Crystal record: Pt2Co4NiAl7 (Pm)

Pt2Co4NiAl7 was derived from Pt2Ni5Al7 (P2/m; itself made from NiAl by substitution) by replacing 80% of the Ni by Co in an ordered pattern.

Method
We optimised the atoms and lattice with plane-wave r2SCAN in VASP, keeping the symmetry. For comparison we relaxed it with PBEsol (VASP) and the machine-learned potential SevenNet-l3i5.

Computing times, on virtual CPUs of a shared AMD EPYC server
Method | k-points | One run
r2SCAN (VASP) | 5×11×4 | not given
PBEsol (VASP) | 5×11×4 | not given
TPSS (VASP) | 5×11×4 | not given
SevenNet-l3i5 | n/a | under 1 s on 1 CPU
PBEsol+DMFT (w2dynamics) | 12×6×4 | 14 min on 16 CPUs
One run is the wall time to compute the 14-atom cell from scratch, at fixed geometry with those k-points, plus any analysis of its bands, orbitals and charges, which differs between methods. DMFT's k-points and times are for primitive cells, which can have fewer atoms, and one run covers its bands and all the iterations of its loop.

r2SCAN tends to overstate a metal's moments. The spins were started parallel, and another order may lie lower.

Structure
The crystal is monoclinic (Pm). Its primitive cell in POSCAR format:
Pt2Co4NiAl7
1.0
6.4864 0 0.0169
0 2.9535 0
-1.2735 0 9.0315
Al Co Ni Pt
7 4 1 2
Direct
0.578 0.5 0.8682
0.4159 0.5 0.1303
0.2646 0.5 0.4196
0.1266 0.5 0.7196
0.0049 0.5 0.9988
0.8746 0.5 0.2842
0.7354 0.5 0.5803
0.8519 0 0.7929
0.2881 0 0.924
0.143 0 0.2087
0 0 0.5011
0.717 0 0.076
0.5731 0 0.3534
0.427 0 0.6428

Properties
Property | Method and value
Formation energy (eV/atom) | r2SCAN gives −0.731, PBEsol gives −0.712, SevenNet-l3i5 gives −0.745
Spin moment per atom (μB) | r2SCAN gives 0.24, PBEsol gives 0.16
Volume per atom (Å³) | r2SCAN gives 12.36, PBEsol gives 12.25, SevenNet-l3i5 gives 12.58
Bulk modulus (GPa) | SevenNet-l3i5 gives 188

It has no band gap in r2SCAN. The force field EAM has no result, as it relaxes the crystal to another structure. Dynamical mean-field theory (PBEsol+DMFT in w2dynamics; U = 7.3 eV and J = 0.88 eV on Co d; U = 8.5 eV and J = 0.93 eV on Ni d) describes the paramagnet at 600 K. Such results depend on U and J. The paramagnet is a Fermi liquid. It has a mass enhancement of 1.6 and no large unscreened d moment.

Stability
At 0 K, SevenNet-l3i5 finds no imaginary vibration in a supercell of 28 atoms. Its r2SCAN energy of mixing from Pt2Ni5Al7 and Pt2Co5Al7 in the P2/m structure is −8 meV/atom.